Relaxed structures: SrBi2O4

In SrBi2O4, one O atom in 16 (site 3 of 4) was replaced by H, As or Br. All runs used one cell of 28 atoms, in which the atoms and the lattice relaxed.

H substituting for O (site 3 of 4) in SrBi2O4 (C2/m), 1 in 16, relaxed in r2SCAN+D3(BJ):
28
Lattice="-0.469 4.396 5.8952 0.4729 4.3939 -5.8933 -9.5337 -2.2021 -0.186" pbc="T T T"
O -7.524 2.195 -5.006
O -3.505 4.255 -4.938
Bi -1.475 4.374 -4.852
Sr -4.869 2.19 -4.351
O -5.989 4.394 -3.48
H -3.006 2.201 -2.473
Bi -1.313 6.583 -1.764
Bi -1.303 2.186 -1.689
Sr -4.415 4.562 -1.541
Bi -7.416 2.203 -1.32
O -1.746 4.4 -1.151
O -5.376 2.2 -1.143
O -5.613 6.583 -0.878
O -7.607 0.007 -0.616
O -7.623 4.383 -0.609
O -1.653 6.587 0.349
O -2.012 2.187 0.355
O -7.728 2.195 0.823
O -3.965 4.532 0.944
Bi -1.94 4.417 1.029
Bi -8.246 0.064 1.428
Sr -5.06 2.205 1.366
Bi -8.244 4.329 1.447
O -6.44 4.388 2.412
O -3.695 2.205 3.391
Sr -4.896 4.223 4.368
Bi -8.075 2.188 4.666
O -2.211 4.386 4.763

H substituting for O (site 3 of 4) in SrBi2O4 (C2/m), 1 in 16, relaxed in rVV10:
28
Lattice="-0.5095 4.4717 6.0217 0.5015 4.4693 -6.0205 -9.5027 -2.2271 -0.1316" pbc="T T T"
O -7.544 2.243 -5.065
Bi -1.386 4.445 -4.939
Sr -4.812 2.249 -4.441
O -5.918 4.458 -3.539
H -2.987 2.215 -2.533
Bi -1.27 6.691 -1.779
Bi -1.224 2.246 -1.713
Sr -4.433 4.654 -1.531
Bi -7.433 2.248 -1.306
O -1.708 4.466 -1.155
O -5.351 2.232 -1.097
O -5.619 6.739 -0.86
O -7.827 0.021 -0.626
O -7.691 4.463 -0.606
O -1.768 2.236 0.428
O -1.598 6.7 0.407
O -3.958 -0.101 0.946
O -7.751 2.234 0.897
O -3.981 4.578 0.962
Bi -1.918 4.493 1.077
Sr -5.089 2.228 1.436
Bi -8.284 0.068 1.536
Bi -8.268 4.416 1.536
O -6.418 4.504 2.508
O -3.718 2.24 3.482
Sr -4.891 4.313 4.471
Bi -8.155 2.24 4.806
O -2.147 4.471 4.871

As substituting for O (site 3 of 4) in SrBi2O4 (C2/m), 1 in 16, spin-polarized, relaxed in r2SCAN+D3(BJ):
28
Lattice="-0.4588 4.3476 6.3686 0.408 4.2951 -6.3343 -9.8582 -2.1115 -0.2977" pbc="T T T"
O -7.764 2.125 -5.409
Bi -1.726 4.229 -5.333
O -6.114 4.257 -3.845
As -2.798 1.957 -3.143
Bi -1.577 6.539 -1.898
Sr -4.628 4.425 -1.77
Bi -0.991 2.27 -1.327
Bi -7.748 2.185 -1.203
O -1.903 4.378 -1.242
O -5.744 2.272 -1.072
O -5.988 6.359 -1.097
O -7.604 -0.004 -0.466
O -8.153 4.322 -0.541
O -2.208 6.551 0.113
O -1.993 2.195 0.546
O -4.135 0.019 0.621
O -4.227 4.38 0.685
O -7.958 2.191 0.953
Bi -2.23 4.526 0.989
Sr -5.572 6.485 1.313
Sr -5.206 2.205 1.417
Bi -8.324 0.045 1.566
Bi -8.513 4.29 1.588
O -6.686 4.399 2.477
O -3.862 2.363 3.618
Sr -5.367 4.252 4.641
Bi -8.42 2.171 5.147
O -1.745 4.396 5.356

As substituting for O (site 3 of 4) in SrBi2O4 (C2/m), 1 in 16, spin-polarized, relaxed in rVV10:
28
Lattice="-0.4219 4.4062 6.3691 0.2999 4.3598 -6.3448 -9.8825 -2.0598 -0.4113" pbc="T T T"
O -7.941 2.177 -5.465
Bi -1.794 4.338 -5.357
Sr -5.24 2.203 -5.086
O -6.244 4.344 -3.892
As -2.862 2.013 -3.162
Bi -1.639 6.682 -2.01
Sr -4.707 4.556 -1.837
Bi -0.914 2.345 -1.428
O -1.958 4.482 -1.367
Bi -7.805 2.259 -1.327
O -5.761 2.347 -1.154
O -6.069 6.477 -1.126
O -8.369 4.395 -0.661
O -7.723 0.027 -0.573
O -2.323 6.716 0.028
O -4.128 0.134 0.561
O -1.739 2.309 0.591
O -4.302 4.453 0.64
O -8.019 2.255 0.896
Bi -2.264 4.638 0.93
Sr -5.29 2.272 1.37
Bi -8.404 0.071 1.522
Bi -8.637 4.369 1.54
O -6.772 4.516 2.455
O -3.863 2.468 3.515
Sr -5.39 4.334 4.594
Bi -8.449 2.212 5.041
O -1.456 4.493 5.344

As substituting for O (site 3 of 4) in SrBi2O4 (C2/m), 1 in 16, spin-polarized, relaxed in r2SCAN+D3(BJ)-ATM:
28
Lattice="-0.4718 4.3447 6.4008 0.4209 4.2996 -6.3713 -9.9045 -2.1119 -0.2812" pbc="T T T"
O -7.769 2.13 -5.42
Bi -1.735 4.234 -5.373
O -6.114 4.264 -3.87
As -2.807 1.96 -3.159
Bi -1.602 6.54 -1.904
Sr -4.658 4.426 -1.774
Bi -1.009 2.267 -1.329
Bi -7.784 2.184 -1.179
O -1.925 4.377 -1.245
O -5.778 2.272 -1.064
O -6.022 6.363 -1.096
O -8.18 4.323 -0.517
O -7.643 -0.004 -0.447
O -2.23 6.553 0.108
O -2.02 2.197 0.54
O -4.156 0.018 0.618
O -4.248 4.383 0.684
O -7.982 2.191 0.976
Bi -2.249 4.526 0.982
Sr -5.587 6.487 1.315
Sr -5.222 2.205 1.427
Bi -8.344 0.044 1.592
Bi -8.531 4.292 1.613
O -6.699 4.398 2.49
O -3.9 2.358 3.649
Sr -5.403 4.251 4.668
Bi -8.468 2.168 5.206
O -1.78 4.392 5.387

Br substituting for O (site 3 of 4) in SrBi2O4 (C2/m), 1 in 16, relaxed in r2SCAN+D3(BJ):
28
Lattice="-0.534 4.2792 6.3839 0.4225 4.3167 -6.4189 -9.9272 -2.026 -0.2162" pbc="T T T"
Bi -1.737 4.303 -5.438
O -7.751 2.217 -5.307
Sr -5.14 2.284 -5.162
O -6.157 4.334 -4.024
Br -3.16 2.43 -3.015
Bi -1.67 6.495 -1.888
Sr -5.125 4.506 -1.743
Bi -0.778 2.213 -1.351
Bi -7.923 2.26 -1.172
O -5.91 2.07 -1.089
O -1.295 4.384 -0.988
O -8.64 0.021 -0.557
O -7.702 4.342 -0.522
O -2.327 6.501 0.137
O -4.141 4.241 0.511
O -4.136 0.125 0.591
O -1.657 2.219 0.563
O -8.038 2.146 1.028
Bi -2.183 4.443 0.983
Sr -5.338 2.165 1.404
Bi -8.533 0.063 1.748
Bi -8.409 4.274 1.718
O -6.504 4.392 2.396
O -3.983 2.104 3.727
Sr -5.263 4.265 4.563
Bi -8.673 2.094 5.254
O -6.656 2.398 5.266
O -2.133 4.372 5.27

Br substituting for O (site 3 of 4) in SrBi2O4 (C2/m), 1 in 16, relaxed in rVV10:
28
Lattice="-0.4908 4.3719 6.3949 0.4053 4.4114 -6.4293 -10.0003 -2.1015 -0.2688" pbc="T T T"
O -7.899 2.249 -5.372
Bi -1.759 4.38 -5.416
Sr -5.229 2.335 -5.173
O -6.216 4.412 -4.032
Br -3.198 2.415 -3.031
Bi -1.643 6.608 -1.909
Sr -5.122 4.588 -1.775
Bi -0.765 2.251 -1.366
Bi -7.986 2.292 -1.265
O -6.215 6.799 -1.184
O -5.929 2.124 -1.139
O -1.247 4.468 -0.997
O -8.639 0.027 -0.718
O -7.837 4.426 -0.584
O -2.295 6.625 0.176
O -4.179 4.308 0.511
O -4.173 0.122 0.558
O -1.579 2.246 0.638
O -8.126 2.196 1
Bi -2.187 4.519 1.015
Sr -5.378 2.195 1.375
Bi -8.614 0.074 1.71
Bi -8.496 4.378 1.657
O -6.566 4.489 2.387
O -3.98 2.15 3.681
Sr -5.302 4.327 4.541
Bi -8.687 2.122 5.167
O -1.953 4.421 5.299

Br substituting for O (site 3 of 4) in SrBi2O4 (C2/m), 1 in 16, relaxed in r2SCAN+D3(BJ)-ATM:
28
Lattice="-0.5428 4.2802 6.4131 0.434 4.3159 -6.4466 -9.9621 -2.0297 -0.2044" pbc="T T T"
Bi -1.738 4.299 -5.467
O -7.754 2.217 -5.32
Sr -5.14 2.281 -5.183
O -6.16 4.333 -4.04
Br -3.169 2.428 -3.022
Bi -1.684 6.493 -1.889
Sr -5.145 4.504 -1.747
Bi -0.784 2.211 -1.347
Bi -7.952 2.259 -1.153
O -5.939 2.065 -1.083
O -1.308 4.38 -0.987
O -8.677 0.021 -0.544
O -7.722 4.342 -0.506
O -2.342 6.497 0.136
O -4.156 4.236 0.508
O -4.149 0.125 0.592
O -1.665 2.215 0.566
O -8.056 2.145 1.045
Bi -2.198 4.44 0.981
Sr -5.354 2.164 1.413
Bi -8.42 4.275 1.737
Bi -8.55 0.061 1.767
O -6.513 4.39 2.41
O -4.01 2.106 3.755
Sr -5.294 4.265 4.591
Bi -8.708 2.094 5.299
O -6.69 2.399 5.302
O -2.15 4.37 5.301
